AlIn2GaSe4 (I222)

This crystal was built from In3GaTe4 (I-42m; itself made from InTe by substitution) by replacing Te by Se, then replacing 33.3% of the In by Al in an ordered pattern.

r2SCAN: meta-GGA DFT (VASP), gave the structure
PBEsol: plane-wave DFT (VASP), relaxed for itself
PET-OMat-S: machine-learned potential, relaxed for itself

Computing times, on virtual CPUs of a shared server
Method | k-points | One run
r2SCAN (VASP) | 7×7×7 | not given
r2SCAN (GPAW) | 7×7×7 | 4.4 min on 8 CPUs
PBEsol (VASP) | 7×7×7 | not given
mBJ (VASP) | 7×7×7 | not given
PET-OMat-S | n/a | under 1 s on 1 CPU
One run is the wall time to compute the 8-atom cell from scratch, at fixed geometry with those k-points, plus any analysis of its bands, orbitals and charges, which differs between methods.

A machine-learned potential finds that this structure, once disturbed, distorts and gains at least 107 meV per atom.

The crystal is orthorhombic (I222). Its primitive cell in JSON:
{"lattice_angstrom": [[3.2507, -4.0384, 3.9866], [3.2507, 4.0384, -3.9866], [-3.2507, 4.0384, 3.9866]], "species": ["Ga", "Al", "In", "In", "Se", "Se", "Se", "Se"], "fractional": [[0.0, 0.0, 0.0], [0.5, 0.0, 0.5], [0.0, 0.5, 0.5], [0.5, 0.5, 0.0], [0.4012, 0.3966, 0.3396], [0.943, 0.6034, 0.0046], [0.5988, 0.9384, 0.9954], [0.057, 0.0616, 0.6604]]}

Ga has 4 Se at 2.44 Å.

Property | r2SCAN | PBEsol | PET-OMat-S
Formation energy (eV/atom) | −0.419 | −0.333 | −0.355
Volume per atom (Å³) | 26.17 | 24.29 | 26.43

It has no band gap in r2SCAN.

At 0 K, PET-OMat-S finds it unstable, with imaginary vibration at the zone centre (down to 94i cm⁻¹).